Relaxed structures: NaLiGa2Se4

In NaLiGa2Se4, every Ga atom was replaced by Al, Sc or In. Each began in the structure of NaLiGa2Se4, and the atoms and the lattice relaxed within its symmetry.

NaLiGa2Se4 (I-4), relaxed in PBEsol (our DFT code):
{"group": "I-4", "cell": {"a": 6.267, "c": 10.133}, "sites": [["Ga", "2b", 0, 0, 0.5], ["Ga", "2c", 0, 0.5, 0.25], ["Li", "2d", 0, 0.5, 0.75], ["Na", "2a", 0, 0, 0], ["Se", "8g", 0.2101, 0.2369, 0.3665]]}

NaLiGa2Se4 (I-4), relaxed in LDA (VASP):
{"group": "I-4", "cell": {"a": 6.181, "c": 10.039}, "sites": [["Ga", "2b", 0, 0, 0.5], ["Ga", "2c", 0, 0.5, 0.25], ["Li", "2d", 0, 0.5, 0.75], ["Na", "2a", 0, 0, 0], ["Se", "8g", 0.2131, 0.2368, 0.3666]]}

NaLiAl2Se4 (I-4), relaxed in r2SCAN (our DFT code):
{"group": "I-4", "cell": {"a": 6.249, "c": 10.224}, "sites": [["Al", "2b", 0, 0, 0.5], ["Al", "2c", 0, 0.5, 0.25], ["Li", "2d", 0, 0.5, 0.75], ["Na", "2a", 0, 0, 0], ["Se", "8g", 0.2051, 0.2384, 0.3676]]}

NaLiAl2Se4 (I-4), relaxed in LDA (VASP):
{"group": "I-4", "cell": {"a": 6.187, "c": 9.974}, "sites": [["Al", "2b", 0, 0, 0.5], ["Al", "2c", 0, 0.5, 0.25], ["Li", "2d", 0, 0.5, 0.75], ["Na", "2a", 0, 0, 0], ["Se", "8g", 0.2107, 0.237, 0.3663]]}

NaLiSc2Se4 (I-4), relaxed in PBEsol (our DFT code):
{"group": "I-4", "cell": {"a": 6.293, "c": 11.272}, "sites": [["Li", "2d", 0, 0.5, 0.75], ["Na", "2a", 0, 0, 0], ["Sc", "2b", 0, 0, 0.5], ["Sc", "2c", 0, 0.5, 0.25], ["Se", "8g", 0.2252, 0.2338, 0.3654]]}

NaLiSc2Se4 (I-4), relaxed in LDA (VASP):
{"group": "I-4", "cell": {"a": 6.202, "c": 11.17}, "sites": [["Li", "2d", 0, 0.5, 0.75], ["Na", "2a", 0, 0, 0], ["Sc", "2b", 0, 0, 0.5], ["Sc", "2c", 0, 0.5, 0.25], ["Se", "8g", 0.2287, 0.2338, 0.3655]]}

NaLiIn2Se4 (I-4), relaxed in r2SCAN (our DFT code):
{"group": "I-4", "cell": {"a": 6.316, "c": 11.471}, "sites": [["In", "2b", 0, 0, 0.5], ["In", "2c", 0, 0.5, 0.25], ["Li", "2d", 0, 0.5, 0.75], ["Na", "2a", 0, 0, 0], ["Se", "8g", 0.2343, 0.2359, 0.3673]]}

NaLiIn2Se4 (I-4), relaxed in LDA (VASP):
{"group": "I-4", "cell": {"a": 6.2, "c": 11.299}, "sites": [["In", "2b", 0, 0, 0.5], ["In", "2c", 0, 0.5, 0.25], ["Li", "2d", 0, 0.5, 0.75], ["Na", "2a", 0, 0, 0], ["Se", "8g", 0.2345, 0.7608, 0.6335]]}

NaLiIn2Se4 (I-4), held on the lattice of NaLiGa2Se4, relaxed in r2SCAN (our DFT code):
{"group": "I-4", "cell": {"a": 6.267, "c": 10.264}, "sites": [["In", "2b", 0, 0, 0.5], ["In", "2c", 0, 0.5, 0.25], ["Li", "2d", 0, 0.5, 0.75], ["Na", "2a", 0, 0, 0], ["Se", "8g", 0.2339, 0.7551, 0.6351]]}

NaLiIn2Se4 (I-4), held on the lattice of NaLiGa2Se4, relaxed in PBEsol (our DFT code):
{"group": "I-4", "cell": {"a": 6.267, "c": 10.133}, "sites": [["In", "2b", 0, 0, 0.5], ["In", "2c", 0, 0.5, 0.25], ["Li", "2d", 0, 0.5, 0.75], ["Na", "2a", 0, 0, 0], ["Se", "8g", 0.2328, 0.7545, 0.6362]]}

NaLiIn2Se4 (I-4), held on the lattice of NaLiGa2Se4, relaxed in LDA (VASP):
{"group": "I-4", "cell": {"a": 6.181, "c": 10.04}, "sites": [["In", "2b", 0, 0, 0.5], ["In", "2c", 0, 0.5, 0.25], ["Li", "2d", 0, 0.5, 0.75], ["Na", "2a", 0, 0, 0], ["Se", "8g", 0.2329, 0.7513, 0.6361]]}
